Relaxed structures: Hf3NbMo2N6

In Hf3NbMo2N6, one Nb atom in 4 was replaced by Ta or W. All runs used one cell of 48 atoms, in which the atoms and the lattice relaxed.

Hf3NbMo2N6 (R3), relaxed in r2SCAN:
{"group": "R3", "cell": {"a": 5.16, "c": 17.323}, "sites": [["Hf", "3a", 0, 0, 0.3322], ["Hf", "3a", 0, 0, 0.6661], ["Hf", "3a", 0, 0, 0.8357], ["Mo", "3a", 0, 0, 0.0008], ["Mo", "3a", 0, 0, 0.1652], ["N", "9b", 0.0003, 0.3326, 0.583], ["N", "9b", 0.0011, 0.6675, 0.4172], ["Nb", "3a", 0, 0, 0.4994]]}

Hf3NbMo2N6 (R3), relaxed in PBEsol:
{"group": "R3", "cell": {"a": 5.113, "c": 17.293}, "sites": [["Hf", "3a", 0, 0, 0.1648], ["Hf", "3a", 0, 0, 0.3339], ["Hf", "3a", 0, 0, 0.6675], ["Mo", "3a", 0, 0, 0.8344], ["Mo", "3a", 0, 0, 0.9995], ["N", "9b", 0, 0.3333, 0.7505], ["N", "9b", 0.0048, 0.6673, 0.5827], ["Nb", "3a", 0, 0, 0.5004]]}

Hf3NbMo2N6 (R3), relaxed in r2SCAN+SOC:
{"group": "R3", "cell": {"a": 5.158, "c": 17.316}, "sites": [["Hf", "3a", 0, 0, 0.3322], ["Hf", "3a", 0, 0, 0.6661], ["Hf", "3a", 0, 0, 0.8357], ["Mo", "3a", 0, 0, 0.0008], ["Mo", "3a", 0, 0, 0.1652], ["N", "9b", 0.0003, 0.3327, 0.583], ["N", "9b", 0.0012, 0.6675, 0.4172], ["Nb", "3a", 0, 0, 0.4994]]}

Hf3NbMo2N6 (R3), relaxed in HSE06:
{"group": "R3", "cell": {"a": 5.139, "c": 17.263}, "sites": [["Hf", "3a", 0, 0, 0.3322], ["Hf", "3a", 0, 0, 0.6661], ["Hf", "3a", 0, 0, 0.8357], ["Mo", "3a", 0, 0, 0.001], ["Mo", "3a", 0, 0, 0.165], ["N", "9b", 0.0001, 0.6674, 0.4175], ["N", "9b", 0.0003, 0.3319, 0.5826], ["Nb", "3a", 0, 0, 0.4995]]}

Ta substituting for Nb in Hf3NbMo2N6 (R3), 1 in 4, relaxed in r2SCAN:
{"group": "R3", "cell": {"a": 10.316, "c": 17.326}, "sites": [["Hf", "3a", 0, 0, 0.3319], ["Hf", "3a", 0, 0, 0.6663], ["Hf", "3a", 0, 0, 0.8358], ["Hf", "9b", 0.0003, 0.5002, 0.3321], ["Hf", "9b", 0.0018, 0.5007, 0.8357], ["Hf", "9b", 0.1668, 0.3339, 0.9996], ["Mo", "3a", 0, 0, 0.0009], ["Mo", "3a", 0, 0, 0.1651], ["Mo", "9b", 0.0002, 0.4999, 0.0008], ["Mo", "9b", 0.1671, 0.8318, 0.4986], ["N", "9b", 0.0003, 0.334, 0.5829], ["N", "9b", 0.0003, 0.6674, 0.0839], ["N", "9b", 0.0007, 0.1665, 0.7502], ["N", "9b", 0.0008, 0.8337, 0.9168], ["N", "9b", 0.165, 0.1644, 0.5817], ["N", "9b", 0.1653, 0.0009, 0.4186], ["N", "9b", 0.1661, 0.4991, 0.7504], ["N", "9b", 0.1668, 0.6674, 0.9163], ["Nb", "9b", 0.0011, 0.5009, 0.4994], ["Ta", "3a", 0, 0, 0.4994]]}

Ta substituting for Nb in Hf3NbMo2N6 (R3), 1 in 4, relaxed in PBEsol:
{"group": "R3", "cell": {"a": 10.223, "c": 17.299}, "sites": [["Hf", "3a", 0, 0, 0.1665], ["Hf", "3a", 0, 0, 0.3353], ["Hf", "3a", 0, 0, 0.8322], ["Hf", "9b", 0.0003, 0.5, 0.8324], ["Hf", "9b", 0.0012, 0.5005, 0.3352], ["Hf", "9b", 0.1666, 0.8331, 0.4995], ["Mo", "3a", 0, 0, 0.5005], ["Mo", "3a", 0, 0, 0.6655], ["Mo", "9b", 0, 0.4999, 0.5005], ["Mo", "9b", 0.1669, 0.8327, 0.9989], ["N", "9b", 0, 0.3332, 0.4162], ["N", "9b", 0, 0.8333, 0.4163], ["N", "9b", 0.002, 0.1672, 0.9181], ["N", "9b", 0.0024, 0.6688, 0.9173], ["N", "9b", 0.1648, 0.0005, 0.5839], ["N", "9b", 0.1656, 0.1652, 0.0821], ["N", "9b", 0.1663, 0.4976, 0.9173], ["N", "9b", 0.1667, 0.6668, 0.4161], ["Nb", "9b", 0.0003, 0.5003, 0.9996], ["Ta", "3a", 0, 0, 0.9996]]}

Ta substituting for Nb in Hf3NbMo2N6 (R3), 1 in 4, relaxed in r2SCAN+SOC:
{"group": "R3", "cell": {"a": 10.314, "c": 17.32}, "sites": [["Hf", "3a", 0, 0, 0.1663], ["Hf", "3a", 0, 0, 0.3357], ["Hf", "3a", 0, 0, 0.8319], ["Hf", "9b", 0.0003, 0.5002, 0.832], ["Hf", "9b", 0.0018, 0.5007, 0.3357], ["Hf", "9b", 0.1668, 0.3338, 0.4996], ["Mo", "3a", 0, 0, 0.5009], ["Mo", "3a", 0, 0, 0.6651], ["Mo", "9b", 0.0002, 0.4998, 0.5008], ["Mo", "9b", 0.1671, 0.8317, 0.9986], ["N", "9b", 0.0003, 0.334, 0.0829], ["N", "9b", 0.0003, 0.6674, 0.5838], ["N", "9b", 0.0007, 0.1665, 0.2503], ["N", "9b", 0.0008, 0.8337, 0.4168], ["N", "9b", 0.165, 0.1644, 0.0817], ["N", "9b", 0.1653, 0.001, 0.9185], ["N", "9b", 0.166, 0.4991, 0.2504], ["N", "9b", 0.1668, 0.6674, 0.4163], ["Nb", "9b", 0.001, 0.5009, 0.9995], ["Ta", "3a", 0, 0, 0.9994]]}

Ta substituting for Nb in Hf3NbMo2N6 (R3), 1 in 4, relaxed in HSE06:
{"group": "R3", "cell": {"a": 10.279, "c": 17.266}, "sites": [["Hf", "3a", 0, 0, 0.1663], ["Hf", "3a", 0, 0, 0.3357], ["Hf", "3a", 0, 0, 0.8319], ["Hf", "9b", 0.0002, 0.5001, 0.832], ["Hf", "9b", 0.0021, 0.5008, 0.3358], ["Hf", "9b", 0.1668, 0.3338, 0.4995], ["Mo", "3a", 0, 0, 0.501], ["Mo", "3a", 0, 0, 0.665], ["Mo", "9b", 0.0003, 0.4997, 0.501], ["Mo", "9b", 0.1671, 0.8314, 0.9984], ["N", "9b", 0.0004, 0.6667, 0.2507], ["N", "9b", 0.0005, 0.3346, 0.0825], ["N", "9b", 0.0008, 0.167, 0.2505], ["N", "9b", 0.0013, 0.8339, 0.4165], ["N", "9b", 0.165, 0.1643, 0.0816], ["N", "9b", 0.165, 0.0003, 0.9188], ["N", "9b", 0.1668, 0.4992, 0.2507], ["N", "9b", 0.1668, 0.6678, 0.416], ["Nb", "9b", 0.0013, 0.5013, 0.9995], ["Ta", "3a", 0, 0, 0.9994]]}

W substituting for Nb in Hf3NbMo2N6 (R3), 1 in 4, relaxed in r2SCAN:
{"group": "R3", "cell": {"a": 10.296, "c": 17.334}, "sites": [["Hf", "3a", 0, 0, 0.1667], ["Hf", "3a", 0, 0, 0.3361], ["Hf", "3a", 0, 0, 0.8318], ["Hf", "9b", 0.1666, 0.3334, 0.1657], ["Hf", "9b", 0.1668, 0.8332, 0.4993], ["Hf", "9b", 0.1676, 0.832, 0.6689], ["Mo", "3a", 0, 0, 0.5007], ["Mo", "3a", 0, 0, 0.6649], ["Mo", "9b", 0.0028, 0.5007, 0.6651], ["Mo", "9b", 0.1665, 0.8324, 0.8339], ["N", "9b", 0.0001, 0.836, 0.0826], ["N", "9b", 0.0006, 0.1682, 0.5839], ["N", "9b", 0.0006, 0.6667, 0.2506], ["N", "9b", 0.0007, 0.3339, 0.4163], ["N", "9b", 0.1647, 0.0021, 0.9177], ["N", "9b", 0.166, 0.6667, 0.4159], ["N", "9b", 0.1661, 0.6669, 0.0827], ["N", "9b", 0.1668, 0.0009, 0.2514], ["Nb", "9b", 0.1664, 0.3341, 0.3328], ["W", "3a", 0, 0, 0.9996]]}

W substituting for Nb in Hf3NbMo2N6 (R3), 1 in 4, relaxed in PBEsol:
{"group": "R3", "cell": {"a": 10.204, "c": 17.303}, "sites": [["Hf", "3a", 0, 0, 0.1666], ["Hf", "3a", 0, 0, 0.3355], ["Hf", "3a", 0, 0, 0.8321], ["Hf", "9b", 0.1666, 0.3334, 0.166], ["Hf", "9b", 0.1667, 0.3337, 0.4994], ["Hf", "9b", 0.1673, 0.8325, 0.6684], ["Mo", "3a", 0, 0, 0.5005], ["Mo", "3a", 0, 0, 0.6652], ["Mo", "9b", 0.0017, 0.5007, 0.6655], ["Mo", "9b", 0.1665, 0.8327, 0.8337], ["N", "9b", 0, 0.1651, 0.584], ["N", "9b", 0.0001, 0.3333, 0.7494], ["N", "9b", 0.0002, 0.8332, 0.7491], ["N", "9b", 0.0009, 0.1652, 0.918], ["N", "9b", 0.0024, 0.6687, 0.9173], ["N", "9b", 0.1645, 0.1644, 0.0824], ["N", "9b", 0.1665, 0.6672, 0.0828], ["N", "9b", 0.167, 0.497, 0.9179], ["Nb", "9b", 0.1666, 0.3335, 0.3329], ["W", "3a", 0, 0, 0.9997]]}

W substituting for Nb in Hf3NbMo2N6 (R3), 1 in 4, relaxed in r2SCAN+SOC:
{"group": "R3", "cell": {"a": 10.292, "c": 17.33}, "sites": [["Hf", "3a", 0, 0, 0.1667], ["Hf", "3a", 0, 0, 0.3361], ["Hf", "3a", 0, 0, 0.8318], ["Hf", "9b", 0.1666, 0.3334, 0.1657], ["Hf", "9b", 0.1667, 0.3336, 0.4993], ["Hf", "9b", 0.1675, 0.832, 0.6689], ["Mo", "3a", 0, 0, 0.5007], ["Mo", "3a", 0, 0, 0.665], ["Mo", "9b", 0.0027, 0.5007, 0.6652], ["Mo", "9b", 0.1665, 0.8324, 0.8339], ["N", "9b", 0.0001, 0.836, 0.0826], ["N", "9b", 0.0006, 0.3338, 0.4163], ["N", "9b", 0.0006, 0.1682, 0.5838], ["N", "9b", 0.0006, 0.6667, 0.2506], ["N", "9b", 0.1647, 0.0021, 0.9177], ["N", "9b", 0.166, 0.6667, 0.4159], ["N", "9b", 0.1661, 0.6669, 0.0827], ["N", "9b", 0.1667, 0.0009, 0.2513], ["Nb", "9b", 0.1664, 0.3341, 0.3328], ["W", "3a", 0, 0, 0.9996]]}

W substituting for Nb in Hf3NbMo2N6 (R3), 1 in 4, relaxed in HSE06:
{"group": "R3", "cell": {"a": 10.256, "c": 17.271}, "sites": [["Hf", "3a", 0, 0, 0.3317], ["Hf", "3a", 0, 0, 0.6667], ["Hf", "3a", 0, 0, 0.8361], ["Hf", "9b", 0.1667, 0.8332, 0.6657], ["Hf", "9b", 0.1668, 0.3337, 0.9993], ["Hf", "9b", 0.1673, 0.8318, 0.1689], ["Mo", "3a", 0, 0, 0.0009], ["Mo", "3a", 0, 0, 0.1648], ["Mo", "9b", 0.003, 0.5003, 0.165], ["Mo", "9b", 0.1662, 0.8322, 0.334], ["N", "9b", 0.0001, 0.1677, 0.0842], ["N", "9b", 0.0002, 0.8325, 0.9157], ["N", "9b", 0.0002, 0.8362, 0.5823], ["N", "9b", 0.0008, 0.6673, 0.751], ["N", "9b", 0.0012, 0.3343, 0.9161], ["N", "9b", 0.1645, 0.0019, 0.4179], ["N", "9b", 0.1661, 0.6673, 0.9155], ["N", "9b", 0.167, 0.4994, 0.4183], ["Nb", "9b", 0.1658, 0.3339, 0.8329], ["W", "3a", 0, 0, 0.4997]]}
